Relaxed structures from a DFT study of Si on N's site in GaN (P63mc)

They can include metastable forms, forms that only their symmetry keeps from distorting, and reference structures, such as a clean host or a free molecule. Many lattices were held, and may come from another functional.

A supercell with the defect (36 Ga, 35 N and 1 Si atoms, charge -1), relaxed in r2SCAN:
72
Lattice="9.567 0 0 4.7835 8.2853 0 0 0 10.3854" pbc="T T T"
Ga 3.176 1.83 0.001
Ga 6.396 1.83 0.001
Ga 4.786 4.606 0.025
Ga 7.995 4.599 0.001
Ga 11.145 4.599 0.001
Ga 6.385 7.388 0.001
Ga 9.57 7.367 0.006
Ga 12.754 7.388 0.001
Si 9.564 1.839 1.917
N 3.254 1.835 1.951
N 6.308 1.835 1.951
N 4.781 4.601 1.97
N 7.939 4.661 1.952
N 11.19 4.661 1.952
N 6.412 7.306 1.952
N 12.717 7.307 1.952
N 9.564 7.362 1.964
Ga 4.781 0.914 2.6
Ga 3.175 3.674 2.583
Ga 6.387 3.674 2.583
Ga 7.974 6.445 2.6
Ga 11.155 6.445 2.6
Ga 4.781 6.456 2.583
Ga 1.755 0.825 2.688
Ga 7.806 0.825 2.688
Ga 9.564 3.869 2.687
N 3.193 3.685 4.547
N 6.379 3.685 4.547
N 4.786 6.444 4.547
N 1.654 0.89 4.648
N 4.786 0.917 4.557
N 7.919 0.89 4.648
N 9.57 3.749 4.647
N 7.98 6.449 4.557
N 11.159 6.449 4.557
Ga 9.57 1.844 5.117
Ga 3.218 1.856 5.213
Ga 6.354 1.856 5.213
Ga 4.786 4.605 5.188
Ga 7.951 4.622 5.213
Ga 11.188 4.622 5.213
Ga 6.383 7.338 5.213
Ga 12.757 7.338 5.213
Ga 9.57 7.367 5.204
N 9.564 1.839 7.102
N 3.213 1.857 7.15
N 6.349 1.857 7.15
N 7.941 4.614 7.15
N 11.188 4.614 7.15
N 6.373 7.33 7.15
N 12.756 7.33 7.15
N 4.781 4.6 7.152
N 9.564 7.362 7.157
Ga 1.613 0.906 7.703
Ga 7.949 0.906 7.703
Ga 9.564 3.704 7.703
Ga 4.781 0.918 7.81
Ga 3.193 3.684 7.811
Ga 6.369 3.684 7.811
Ga 4.781 6.435 7.811
Ga 7.97 6.442 7.81
Ga 11.158 6.442 7.81
N 1.65 0.893 9.622
N 7.923 0.893 9.622
N 9.57 3.746 9.622
N 4.786 0.921 9.752
N 3.19 3.684 9.762
N 6.382 3.684 9.762
N 4.786 6.448 9.762
N 7.977 6.448 9.752
N 11.162 6.448 9.752
Ga 9.57 1.844 10.109

A supercell with the defect (96 Ga, 95 N and 1 Si atoms, charge -1), relaxed in r2SCAN:
192
Lattice="12.756 0 0 6.378 11.047 0 0 0 15.5782" pbc="T T T"
Ga 3.178 1.829 0.001
Ga 6.379 1.84 -0.001
Ga 9.579 1.829 0.001
Ga 4.777 4.6 0.008
Ga 7.981 4.6 0.009
Ga 11.179 4.599 0.001
Ga 14.334 4.6 0.001
Ga 6.379 7.374 0.008
Ga 9.57 7.367 -0.001
Ga 12.757 7.363 0
Ga 15.944 7.367 -0.001
Ga 7.978 10.144 0.001
Ga 11.161 10.128 -0.001
Ga 14.352 10.128 -0.001
Ga 17.535 10.144 0.001
Si 12.754 1.839 1.933
N 3.287 1.834 1.955
N 6.377 1.848 1.951
N 9.466 1.834 1.956
N 4.783 4.602 1.963
N 7.973 4.602 1.963
N 11.119 4.689 1.956
N 14.393 4.691 1.955
N 6.377 7.366 1.963
N 9.56 7.361 1.951
N 12.755 7.375 1.96
N 15.95 7.36 1.951
N 8.027 10.046 1.955
N 17.483 10.044 1.955
N 11.17 10.12 1.96
N 14.34 10.12 1.96
Ga 4.826 0.915 2.603
Ga 7.928 0.915 2.603
Ga 3.173 3.673 2.593
Ga 6.378 3.683 2.591
Ga 9.582 3.672 2.594
Ga 4.784 6.443 2.591
Ga 7.971 6.443 2.591
Ga 11.144 6.483 2.603
Ga 14.367 6.483 2.604
Ga 6.377 9.224 2.593
Ga 9.592 9.171 2.603
Ga 12.755 9.205 2.599
Ga 15.918 9.17 2.603
Ga 1.776 0.817 2.685
Ga 10.977 0.815 2.685
Ga 12.757 3.89 2.685
N 1.654 0.887 4.649
N 4.797 0.918 4.564
N 7.96 0.918 4.564
N 11.103 0.887 4.649
N 3.189 3.682 4.561
N 6.379 3.682 4.553
N 9.569 3.682 4.561
N 12.757 3.75 4.649
N 4.783 6.445 4.553
N 7.974 6.446 4.553
N 11.159 6.457 4.564
N 14.355 6.457 4.564
N 6.379 9.208 4.561
N 9.577 9.197 4.564
N 12.757 9.206 4.558
N 15.936 9.197 4.564
Ga 12.756 1.842 5.126
Ga 3.215 1.848 5.225
Ga 6.379 1.844 5.202
Ga 9.543 1.847 5.225
Ga 4.785 4.604 5.186
Ga 7.972 4.604 5.186
Ga 11.145 4.622 5.225
Ga 14.369 4.622 5.225
Ga 6.379 7.364 5.186
Ga 9.566 7.364 5.201
Ga 12.757 7.367 5.199
Ga 15.948 7.364 5.202
Ga 7.981 10.103 5.225
Ga 11.164 10.126 5.199
Ga 14.349 10.126 5.199
Ga 17.533 10.103 5.225
N 12.755 1.84 7.123
N 4.788 4.606 7.146
N 7.966 4.606 7.146
N 6.377 7.358 7.146
N 3.203 1.848 7.175
N 6.377 1.844 7.157
N 9.552 1.848 7.175
N 11.147 4.611 7.175
N 14.363 4.611 7.175
N 9.564 7.363 7.157
N 12.756 7.366 7.156
N 15.947 7.362 7.157
N 7.973 10.11 7.175
N 11.163 10.125 7.156
N 14.348 10.125 7.156
N 17.538 10.109 7.175
Ga 1.59 0.922 7.768
Ga 4.789 0.918 7.797
Ga 7.965 0.918 7.797
Ga 11.164 0.922 7.768
Ga 3.2 3.689 7.796
Ga 6.378 3.685 7.792
Ga 9.555 3.689 7.796
Ga 12.755 3.678 7.768
Ga 4.786 6.442 7.792
Ga 7.97 6.442 7.792
Ga 11.16 6.45 7.797
Ga 14.351 6.45 7.797
Ga 6.377 9.192 7.796
Ga 9.572 9.201 7.797
Ga 12.755 9.205 7.795
Ga 15.939 9.201 7.797
N 1.599 0.919 9.73
N 4.792 0.917 9.747
N 7.965 0.916 9.747
N 11.158 0.919 9.73
N 3.2 3.689 9.742
N 6.379 3.684 9.749
N 9.558 3.689 9.742
N 12.757 3.687 9.73
N 4.786 6.444 9.749
N 7.972 6.444 9.749
N 11.162 6.454 9.746
N 14.351 6.454 9.747
N 6.379 9.195 9.742
N 9.576 9.202 9.747
N 12.757 9.206 9.749
N 15.938 9.202 9.747
Ga 3.197 1.845 10.363
Ga 6.379 1.843 10.392
Ga 9.561 1.845 10.363
Ga 12.757 1.842 10.358
Ga 4.787 4.605 10.396
Ga 7.971 4.605 10.396
Ga 11.156 4.608 10.363
Ga 14.358 4.608 10.363
Ga 6.379 7.363 10.396
Ga 9.567 7.365 10.392
Ga 12.757 7.367 10.39
Ga 15.947 7.364 10.392
Ga 7.974 10.119 10.363
Ga 11.164 10.126 10.39
Ga 14.349 10.126 10.39
Ga 17.54 10.119 10.363
N 6.377 1.843 12.343
N 12.755 1.841 12.309
N 3.207 1.851 12.307
N 9.547 1.851 12.307
N 4.785 4.604 12.349
N 7.97 4.604 12.349
N 11.143 4.614 12.307
N 14.368 4.614 12.307
N 6.378 7.362 12.349
N 9.564 7.363 12.343
N 12.755 7.365 12.342
N 15.947 7.363 12.343
N 7.973 10.105 12.307
N 11.162 10.126 12.341
N 14.349 10.125 12.342
N 17.538 10.105 12.307
Ga 1.621 0.905 12.906
Ga 11.134 0.905 12.906
Ga 12.755 3.713 12.906
Ga 4.783 0.922 12.982
Ga 7.972 0.921 12.982
Ga 3.185 3.68 12.981
Ga 6.378 3.682 12.992
Ga 9.57 3.68 12.981
Ga 4.783 6.444 12.991
Ga 7.972 6.444 12.992
Ga 11.16 6.443 12.982
Ga 14.351 6.443 12.982
Ga 6.377 9.21 12.981
Ga 9.565 9.205 12.982
Ga 12.755 9.205 12.987
Ga 15.946 9.205 12.982
N 1.65 0.89 14.82
N 11.107 0.89 14.821
N 12.757 3.747 14.82
N 4.789 0.92 14.932
N 7.969 0.92 14.932
N 3.183 3.679 14.939
N 6.379 3.685 14.944
N 9.575 3.678 14.939
N 4.786 6.444 14.944
N 7.972 6.444 14.944
N 11.161 6.449 14.932
N 14.352 6.449 14.932
N 6.379 9.215 14.939
N 9.571 9.204 14.932
N 12.757 9.206 14.939
N 15.942 9.203 14.932
Ga 12.757 1.842 15.313

A supercell with the defect (36 Ga, 35 N and 1 Si atoms, charge -1), relaxed in HSE06 with r2SCAN's correction to the forces for the k-mesh:
72
Lattice="9.5511 0 0 4.7755 8.2715 0 0 0 10.3603" pbc="T T T"
Ga 3.17 1.827 0
Ga 6.386 1.827 0
Ga 4.778 4.598 0.025
Ga 7.982 4.59 0.001
Ga 11.126 4.591 0.001
Ga 6.374 7.375 0
Ga 9.553 7.355 0.005
Ga 12.733 7.376 0
N 3.249 1.832 1.948
N 6.297 1.832 1.948
Si 9.549 1.836 1.91
N 7.926 4.654 1.948
N 11.171 4.654 1.948
N 6.402 7.293 1.948
N 12.695 7.294 1.948
N 4.773 4.593 1.967
N 9.548 7.35 1.961
Ga 4.773 0.913 2.593
Ga 3.169 3.667 2.577
Ga 6.377 3.667 2.577
Ga 4.773 6.446 2.576
Ga 7.96 6.433 2.593
Ga 11.137 6.433 2.593
Ga 1.757 0.82 2.683
Ga 7.789 0.82 2.683
Ga 9.549 3.868 2.683
N 4.778 0.916 4.547
N 3.188 3.68 4.538
N 6.369 3.679 4.538
N 4.778 6.434 4.538
N 7.967 6.439 4.547
N 11.141 6.439 4.547
N 1.651 0.889 4.638
N 7.906 0.889 4.638
N 9.554 3.744 4.638
Ga 9.554 1.841 5.1
Ga 3.213 1.853 5.2
Ga 6.343 1.853 5.2
Ga 4.778 4.598 5.175
Ga 7.937 4.614 5.2
Ga 11.17 4.614 5.2
Ga 6.372 7.326 5.2
Ga 12.735 7.325 5.2
Ga 9.553 7.355 5.191
N 9.549 1.836 7.086
N 3.208 1.854 7.133
N 6.338 1.854 7.133
N 4.773 4.593 7.137
N 7.927 4.607 7.133
N 11.17 4.607 7.133
N 6.362 7.318 7.133
N 9.548 7.35 7.141
N 12.735 7.318 7.133
Ga 1.611 0.905 7.682
Ga 7.935 0.905 7.682
Ga 9.549 3.699 7.682
Ga 4.773 0.917 7.791
Ga 3.187 3.678 7.791
Ga 6.359 3.678 7.791
Ga 4.773 6.425 7.791
Ga 7.957 6.431 7.791
Ga 11.14 6.431 7.791
N 1.649 0.89 9.597
N 7.909 0.891 9.597
N 9.554 3.74 9.597
N 4.779 0.919 9.729
N 3.185 3.678 9.739
N 6.372 3.678 9.739
N 4.778 6.438 9.739
N 7.964 6.437 9.729
N 11.144 6.437 9.729
Ga 9.554 1.84 10.074

A supercell with the defect (36 Ga, 35 N and 1 Si atoms, charge -1), relaxed in PBEsol with r2SCAN's correction to the forces for the k-mesh:
72
Lattice="9.5416 0 0 4.7708 8.2633 0 0 0 10.3637" pbc="T T T"
Ga 3.167 1.825 0.002
Ga 6.381 1.825 0.002
Ga 4.774 4.593 0.027
Ga 7.974 4.585 0.002
Ga 11.114 4.586 0.002
Ga 9.544 7.348 0.007
Ga 6.367 7.37 0.002
Ga 12.722 7.37 0.002
N 3.245 1.83 1.947
N 6.291 1.831 1.947
Si 9.539 1.833 1.908
N 7.918 4.647 1.947
N 11.159 4.647 1.947
N 6.394 7.287 1.947
N 12.683 7.286 1.947
N 4.768 4.588 1.967
N 9.539 7.342 1.96
Ga 4.768 0.911 2.595
Ga 3.166 3.663 2.578
Ga 6.371 3.663 2.578
Ga 4.768 6.439 2.578
Ga 7.953 6.427 2.595
Ga 11.125 6.427 2.595
Ga 1.755 0.819 2.686
Ga 7.781 0.82 2.685
Ga 9.539 3.863 2.685
N 4.774 0.915 4.547
N 3.185 3.676 4.537
N 6.363 3.676 4.537
N 4.774 6.428 4.537
N 7.96 6.433 4.547
N 11.13 6.433 4.547
N 1.651 0.888 4.639
N 7.898 0.888 4.639
N 9.545 3.741 4.638
Ga 9.545 1.839 5.098
Ga 3.211 1.853 5.203
Ga 6.337 1.852 5.203
Ga 4.774 4.593 5.178
Ga 7.929 4.611 5.203
Ga 11.16 4.611 5.203
Ga 6.366 7.317 5.203
Ga 9.544 7.348 5.194
Ga 12.723 7.317 5.203
N 9.539 1.834 7.084
N 3.205 1.853 7.135
N 6.33 1.853 7.134
N 4.768 4.588 7.138
N 7.918 4.602 7.134
N 11.16 4.602 7.134
N 6.355 7.309 7.134
N 9.539 7.342 7.143
N 12.722 7.309 7.135
Ga 1.609 0.903 7.683
Ga 7.927 0.904 7.683
Ga 9.539 3.695 7.683
Ga 4.768 0.915 7.796
Ga 3.184 3.674 7.797
Ga 6.352 3.674 7.796
Ga 4.768 6.417 7.797
Ga 7.949 6.425 7.796
Ga 11.129 6.425 7.796
N 1.647 0.89 9.599
N 7.901 0.89 9.599
N 9.545 3.737 9.598
N 4.774 0.919 9.733
N 3.182 3.674 9.743
N 6.366 3.674 9.743
N 4.774 6.431 9.743
N 7.956 6.43 9.733
N 11.134 6.431 9.733
Ga 9.545 1.839 10.077
